Relaxed structures: MgSiAs2

In MgSiAs2, a fraction x of the Mg atoms was replaced by Be. Every composition used one cell of 8 atoms with 2 of these sites, and the atoms and the lattice relaxed.

MgSiAs2 (I-42d), relaxed in rMS-RPBEl (VASP):
{"group": "I-42d", "cell": {"a": 5.973, "c": 10.774}, "sites": [["As", "8d", 0.2118, 0.75, 0.625], ["Mg", "4a", 0, 0, 0], ["Si", "4b", 0, 0, 0.5]]}

MgBeSi2As4 (I-4), relaxed in LDA (Quantum ESPRESSO):
{"group": "I-4", "cell": {"a": 5.517, "c": 10.807}, "sites": [["As", "8g", 0.2284, 0.2439, 0.3658], ["Be", "2c", 0, 0.5, 0.25], ["Mg", "2a", 0, 0, 0], ["Si", "2b", 0, 0, 0.5], ["Si", "2d", 0, 0.5, 0.75]]}

MgBeSi2As4 (I-4), relaxed in rMS-RPBEl (VASP):
{"group": "I-4", "cell": {"a": 5.62, "c": 10.971}, "sites": [["As", "8g", 0.2294, 0.24, 0.3662], ["Be", "2c", 0, 0.5, 0.25], ["Mg", "2a", 0, 0, 0], ["Si", "2b", 0, 0, 0.5], ["Si", "2d", 0, 0.5, 0.75]]}

BeSiAs2 (I-42d), relaxed in rMS-RPBEl (VASP):
{"group": "I-42d", "cell": {"a": 5.37, "c": 10.719}, "sites": [["As", "8d", 0.2331, 0.75, 0.125], ["Be", "4a", 0, 0, 0], ["Si", "4b", 0, 0, 0.5]]}
